Relaxed structures: BiBr3

In BiBr3, one Bi atom in 8 was replaced by Si, Sn or Pb. All runs used one cell of 32 atoms, in which the atoms and the lattice relaxed.

BiBr3 (C2/m), relaxed in r2SCAN+D3(BJ) (VASP):
{"group": "C2/m", "cell": {"a": 7.16, "b": 12.397, "c": 6.853, "beta": 110.17}, "sites": [["Bi", "4g", 0, 0.1663, 0], ["Br", "4i", 0.2402, 0, 0.2615], ["Br", "8j", 0.246, 0.1706, 0.7453]]}

BiBr3 (C2/m), relaxed in rev-vdW-DF2 (VASP):
{"group": "C2/m", "cell": {"a": 7.151, "b": 12.388, "c": 6.841, "beta": 110.16}, "sites": [["Bi", "4g", 0, 0.1664, 0], ["Br", "4i", 0.245, 0, 0.2637], ["Br", "8j", 0.247, 0.1688, 0.7426]]}

Si substituting for Bi in BiBr3 (C2/m), 1 in 8, spin-polarized, relaxed in r2SCAN+D3(BJ) (VASP):
32
Lattice="-5.9091 6.1302 6.3921 -5.9091 -6.1302 6.3921 8.2545 6.1302 6.4542" pbc="T T T"
Br 3.458 4.05 4.794
Br -3.41 0.265 4.859
Br -0.294 2.024 4.885
Br -3.382 3.847 4.882
Bi -5.874 -4.099 6.378
Bi -2.368 -1.904 6.408
Si -2.368 2.053 6.408
Bi -5.801 4.035 6.411
Bi 1.065 4.035 6.405
Br -4.442 2.024 7.931
Br -1.355 3.847 7.933
Br -4.74 -2.045 8.036
Br -1.327 0.265 7.956
Br 2.33 2.051 8.045
Br 5.969 4.05 8.084
Br -4.732 6.136 8.071
Br 2.148 6.07 8.135
Br 1.37 -0.06 11.134
Br -5.913 0.006 11.136
Br -9.444 2.19 11.125
Br -2.28 6.131 11.129
Br -2.392 2.036 11.213
Br 1.144 4.02 11.169
Br -5.906 4.086 11.172
Br 1.188 8.181 11.225
Bi -4.771 2.031 12.829
Bi -1.196 4.07 12.831
Bi -1.196 8.182 12.831
Br 0.001 2.036 14.449
Br -7.11 2.19 14.475
Br -3.535 4.02 14.493
Br -0.111 6.131 14.533

Si substituting for Bi in BiBr3 (C2/m), 1 in 8, spin-polarized, relaxed in rev-vdW-DF2 (VASP):
32
Lattice="-5.9009 6.1276 6.3782 -5.9009 -6.1276 6.3782 8.2459 6.1276 6.4428" pbc="T T T"
Br -3.423 0.258 4.829
Br -3.372 3.864 4.849
Br 3.473 4.073 4.766
Br -0.277 2.008 4.853
Bi -5.874 -4.097 6.364
Bi -2.364 -1.916 6.394
Si -2.364 2.049 6.394
Bi -5.798 4.035 6.396
Bi 1.069 4.035 6.393
Br -4.452 2.008 7.935
Br -1.357 3.864 7.939
Br -4.748 -2.029 8.037
Br -1.305 0.258 7.96
Br 2.317 2.028 8.046
Br 5.946 4.073 8.087
Br -4.707 6.137 8.071
Br 2.191 6.068 8.132
Br 1.326 -0.06 11.1
Br -5.923 0.009 11.096
Br -9.419 2.159 11.086
Br 1.159 4.045 11.128
Br -5.882 4.098 11.13
Br -2.304 6.131 11.089
Br -2.369 2.017 11.173
Br 1.201 8.155 11.185
Bi -4.755 2.03 12.803
Bi -1.192 4.076 12.805
Bi -1.192 8.184 12.805
Br -0.014 2.017 14.437
Br -7.111 2.159 14.459
Br -3.542 4.045 14.481
Br -0.079 6.131 14.52

Sn substituting for Bi in BiBr3 (C2/m), 1 in 8, spin-polarized, relaxed in r2SCAN+D3(BJ) (VASP):
32
Lattice="-5.9507 6.1742 6.4009 -5.9507 -6.1742 6.4009 8.3129 6.1742 6.4635" pbc="T T T"
Br -3.47 0.079 4.762
Br -0.1 2.08 4.811
Br -3.533 4.014 4.798
Br 3.522 4.074 4.803
Bi -5.94 -4.124 6.396
Bi -2.385 -2.01 6.417
Sn -2.385 2.055 6.417
Bi -5.913 4.101 6.406
Bi 1.143 4.101 6.427
Br -4.755 -2.093 8.046
Br -4.669 2.08 8.022
Br -1.237 4.014 8.035
Br -1.299 0.079 8.071
Br 2.374 2.094 8.071
Br 5.972 4.074 8.093
Br -4.828 6.176 8.085
Br 2.238 6.153 8.128
Br -5.893 0.002 11.15
Br 1.305 -0.021 11.168
Br -9.528 2.138 11.164
Br -2.408 2.088 11.215
Br -5.966 4.081 11.188
Br 1.156 4.064 11.208
Br -2.298 6.177 11.158
Br 1.17 8.268 11.226
Bi -4.78 2.05 12.838
Bi -1.204 4.116 12.849
Bi -1.204 8.235 12.849
Br -7.143 2.138 14.471
Br 0 2.088 14.483
Br -3.564 4.064 14.489
Br -0.11 6.177 14.54

Sn substituting for Bi in BiBr3 (C2/m), 1 in 8, spin-polarized, relaxed in rev-vdW-DF2 (VASP):
32
Lattice="-5.9416 6.1706 6.3848 -5.9416 -6.1706 6.3848 8.3059 6.1706 6.4526" pbc="T T T"
Br -3.491 0.068 4.73
Br -0.074 2.06 4.777
Br -3.521 4.042 4.764
Br 3.537 4.095 4.776
Bi -5.935 -4.12 6.38
Bi -2.38 -2.016 6.402
Sn -2.38 2.054 6.402
Bi -5.908 4.1 6.389
Bi 1.148 4.1 6.414
Br -4.76 -2.073 8.046
Br -4.685 2.06 8.026
Br -1.239 4.042 8.04
Br -1.268 0.068 8.074
Br 2.361 2.07 8.072
Br 5.951 4.095 8.095
Br -4.797 6.174 8.082
Br 2.275 6.152 8.124
Br -5.904 0.003 11.107
Br 1.271 -0.019 11.132
Br -9.5 2.108 11.12
Br -5.941 4.098 11.143
Br -2.32 6.174 11.118
Br -2.385 2.067 11.17
Br 1.174 4.086 11.168
Br 1.186 8.241 11.184
Bi -4.766 2.05 12.808
Bi -1.198 4.115 12.82
Bi -1.198 8.232 12.82
Br -7.142 2.108 14.453
Br -0.01 2.067 14.471
Br -3.569 4.086 14.473
Br -0.075 6.174 14.523

Pb substituting for Bi in BiBr3 (C2/m), 1 in 8, spin-polarized, relaxed in r2SCAN+D3(BJ) (VASP):
32
Lattice="-5.966 6.1906 6.3959 -5.966 -6.1906 6.3959 8.3366 6.1906 6.4606" pbc="T T T"
Br -3.494 -0.001 4.718
Br -0.019 2.102 4.774
Br -3.598 4.086 4.763
Br 3.554 4.084 4.798
Bi -5.964 -4.133 6.396
Bi -2.39 -2.047 6.412
Pb -2.39 2.056 6.412
Bi -5.953 4.124 6.401
Bi 1.172 4.124 6.423
Br -4.758 -2.11 8.044
Br -4.761 2.102 8.05
Br -1.287 -0.001 8.106
Br 2.388 2.109 8.069
Br -1.183 4.086 8.061
Br 5.968 4.084 8.091
Br -4.866 6.193 8.088
Br 2.274 6.186 8.115
Br -5.88 0.003 11.132
Br 1.282 -0.004 11.17
Br -9.563 2.114 11.163
Br -2.41 2.108 11.197
Br -5.988 4.08 11.177
Br 1.165 4.082 11.212
Br -2.3 6.192 11.153
Br 1.168 8.3 11.216
Bi -4.782 2.057 12.824
Bi -1.205 4.131 12.84
Bi -1.205 8.256 12.84
Br -7.15 2.114 14.453
Br 0 2.108 14.484
Br -3.575 4.082 14.469
Br -0.11 6.192 14.528

Pb substituting for Bi in BiBr3 (C2/m), 1 in 8, spin-polarized, relaxed in rev-vdW-DF2 (VASP):
32
Lattice="-5.9517 6.1871 6.3758 -5.9517 -6.1871 6.3758 8.3196 6.1871 6.4432" pbc="T T T"
Br -3.515 -0.015 4.674
Br 0.018 2.075 4.74
Br -3.58 4.121 4.721
Br 3.561 4.108 4.766
Bi -5.95 -4.133 6.375
Bi -2.384 -2.042 6.393
Pb -2.384 2.055 6.393
Bi -5.935 4.12 6.378
Bi 1.167 4.12 6.408
Br -4.765 -2.086 8.034
Br -4.786 2.075 8.046
Br -1.253 -0.015 8.112
Br 2.371 2.084 8.066
Br -1.188 4.121 8.064
Br 5.942 4.108 8.086
Br -4.827 6.188 8.081
Br 2.305 6.184 8.108
Br -5.892 0.001 11.08
Br 1.247 -0.003 11.12
Br -9.522 2.085 11.114
Br -2.388 2.089 11.142
Br -5.954 4.101 11.127
Br -2.319 6.192 11.101
Br 1.18 4.1 11.16
Br 1.181 8.271 11.162
Bi -4.77 2.054 12.787
Bi -1.2 4.129 12.802
Bi -1.2 8.256 12.802
Br -7.149 2.085 14.423
Br -3.58 4.1 14.444
Br -0.012 2.089 14.462
Br -0.081 6.192 14.503
